Relaxed structures: Re2Ni4GaAl

One point defect at a time was put into Re2Ni4GaAl: Re-on-Ga antisite; O interstitial. The perfect cell has 32 atoms. Its lattice was held, and the atoms relaxed.

A neutral Re-on-Ga antisite in Re2Ni4GaAl (C2/m), 32-atom cell, relaxed in PBEsol:
{"group": "C2/m", "cell": {"a": 14.762, "b": 7.52, "c": 7.958, "beta": 117.58}, "sites": [["Al", "4f", 0.25, 0.25, 0.5], ["Al", "4i", 0.2495, 0, 0.9978], ["Ga", "2a", 0, 0, 0], ["Ga", "4h", 0, 0.2514, 0.5], ["Ni", "4i", 0.0664, 0, 0.7625], ["Ni", "4i", 0.0684, 0.5, 0.7562], ["Ni", "4i", 0.1914, 0, 0.2573], ["Ni", "4i", 0.1914, 0.5, 0.2566], ["Ni", "8j", 0.0657, 0.248, 0.2618], ["Ni", "8j", 0.1903, 0.2517, 0.7591], ["Re", "2b", 0, 0.5, 0], ["Re", "4i", 0.1222, 0, 0.5081], ["Re", "4i", 0.123, 0.5, 0.5004], ["Re", "8j", 0.1204, 0.2533, 0.0043]]}
